Computed properties of PbSi6C3Ge4 (R3m)

PbSi6C3Ge4 was modelled from SnSi6C3Ge4 (R3m; itself made from SiGe by substitution) by replacing Sn by Pb.

Structure relaxed by r2SCAN in the program VASP. Relaxed separately: PBEsol (VASP) and the machine-learned potential PET-MAD-S 1.6.

Computing times, on virtual CPUs of a shared Intel Xeon server
Method | k-points | One run
r2SCAN (VASP) | 9×9×9 | 3.9 min on 12 CPUs
PBEsol (VASP) | 9×9×9 | 2.2 min on 8 CPUs
SCAN (VASP) | 9×9×9 | 27 min on 4 CPUs
HSE06 (VASP) | 8×8×8 | 5.1 h on 16 CPUs
PET-MAD-S 1.6 | n/a | under 1 s on 1 CPU
One run is the wall time to compute the 14-atom cell from scratch, at fixed geometry with those k-points, plus any analysis of its bands, orbitals and charges, which differs between methods. HSE06 (VASP) takes its exact exchange from every second k-point along each axis.

The formation energy's elemental references include diamond-cubic C. The density of states is a broadened average over interpolated bands, and can be 20% or more from the value at the Fermi level itself.

The crystal is trigonal (R3m). Its primitive cell in POSCAR format:
PbSi6C3Ge4
1.0
-3.6631 0 0
1.8315 -3.1723 0
1.8315 1.0574 21.1277
C Si Ge Pb
3 6 4 1
Direct
0.7749 0.8875 0.6624
0.4907 0.7453 0.236
0.0805 0.0402 0.1207
0.0206 0.0103 0.031
0.583 0.2915 0.8744
0.7163 0.8581 0.5744
0.2782 0.1391 0.4174
0.841 0.4205 0.2616
0.4314 0.7157 0.1472
0.6578 0.3289 0.9867
0.2211 0.6105 0.8316
0.353 0.1765 0.5295
0.916 0.458 0.3741
0.1355 0.5677 0.7032

Formation energy (eV/atom): r2SCAN gives 0.403, PBEsol gives 0.417, PET-MAD-S 1.6 gives 0.396
Volume per atom (Å³): r2SCAN gives 17.54, PBEsol gives 17.37, PET-MAD-S 1.6 gives 17.54
Bulk modulus (GPa): PET-MAD-S 1.6 gives 98
Density of states within 0.4 eV of E_F (states/eV per atom): r2SCAN gives 0.09, PBEsol gives 0.13

It has no band gap in r2SCAN, and the states at the Fermi level are mainly Ge p and Si p. It has none in HSE06 either.

At 0 K, PET-MAD-S 1.6 finds no imaginary vibration in a supercell of 56 atoms. In r2SCAN it is unstable against its elements.